Relaxed structures: LaO

In LaO, every O atom was replaced by C or N. Each began in the structure of LaO, and the atoms and the lattice relaxed within its symmetry.

LaO (I-43m), relaxed in SOGGA (VASP):
{"group": "I-43m", "cell": {"a": 7.38}, "sites": [["La", "8c", 0.1764, 0.1764, 0.8236], ["O", "8c", 0.1419, 0.1419, 0.1419]]}

LaO (I-43m), relaxed in r2SCAN+D4 (our DFT code):
{"group": "I-43m", "cell": {"a": 7.459}, "sites": [["La", "8c", 0.1761, 0.1761, 0.8239], ["O", "8c", 0.1424, 0.1424, 0.1424]]}

LaC (I-43m), unstable to distortion according to a learned potential, relaxed in r2SCAN (our DFT code):
{"group": "I-43m", "cell": {"a": 7.784}, "sites": [["C", "8c", 0.1558, 0.1558, 0.1558], ["La", "8c", 0.1699, 0.1699, 0.8301]]}

LaC (I-43m), unstable to distortion according to a learned potential, relaxed in PBEsol (our DFT code):
{"group": "I-43m", "cell": {"a": 7.695}, "sites": [["C", "8c", 0.1549, 0.1549, 0.1549], ["La", "8c", 0.1696, 0.1696, 0.8304]]}

LaC (I-43m), unstable to distortion according to a learned potential, relaxed in SOGGA (VASP):
{"group": "I-43m", "cell": {"a": 7.666}, "sites": [["C", "8c", 0.1546, 0.1546, 0.1546], ["La", "8c", 0.1697, 0.1697, 0.8303]]}

LaC (I-43m), unstable to distortion according to a learned potential, relaxed in r2SCAN+D4 (our DFT code):
{"group": "I-43m", "cell": {"a": 7.76}, "sites": [["C", "8c", 0.1559, 0.1559, 0.1559], ["La", "8c", 0.17, 0.17, 0.83]]}

LaN (I-43m), relaxed in r2SCAN (our DFT code):
{"group": "I-43m", "cell": {"a": 7.695}, "sites": [["La", "8c", 0.1636, 0.1636, 0.8364], ["N", "8c", 0.148, 0.148, 0.148]]}

LaN (I-43m), relaxed in PBEsol (our DFT code):
{"group": "I-43m", "cell": {"a": 7.621}, "sites": [["La", "8c", 0.164, 0.164, 0.836], ["N", "8c", 0.1465, 0.1465, 0.1465]]}

LaN (I-43m), relaxed in SOGGA (VASP):
{"group": "I-43m", "cell": {"a": 7.599}, "sites": [["La", "8c", 0.164, 0.164, 0.836], ["N", "8c", 0.1461, 0.1461, 0.1461]]}

LaN (I-43m), relaxed in r2SCAN+D4 (our DFT code):
{"group": "I-43m", "cell": {"a": 7.673}, "sites": [["La", "8c", 0.1639, 0.1639, 0.8361], ["N", "8c", 0.1482, 0.1482, 0.1482]]}

LaN (I-43m), held on the lattice of LaO, relaxed in r2SCAN (our DFT code):
{"group": "I-43m", "cell": {"a": 7.476}, "sites": [["La", "8c", 0.1664, 0.1664, 0.8336], ["N", "8c", 0.1491, 0.1491, 0.1491]]}

LaN (I-43m), held on the lattice of LaO, relaxed in PBEsol (our DFT code):
{"group": "I-43m", "cell": {"a": 7.4}, "sites": [["La", "8c", 0.167, 0.167, 0.833], ["N", "8c", 0.1475, 0.1475, 0.1475]]}

LaN (I-43m), held on the lattice of LaO, relaxed in SOGGA (VASP):
{"group": "I-43m", "cell": {"a": 7.379}, "sites": [["La", "8c", 0.1671, 0.1671, 0.8329], ["N", "8c", 0.1471, 0.1471, 0.1471]]}

LaN (I-43m), held on the lattice of LaO, relaxed in r2SCAN+D4 (our DFT code):
{"group": "I-43m", "cell": {"a": 7.459}, "sites": [["La", "8c", 0.1666, 0.1666, 0.8334], ["N", "8c", 0.1492, 0.1492, 0.1492]]}
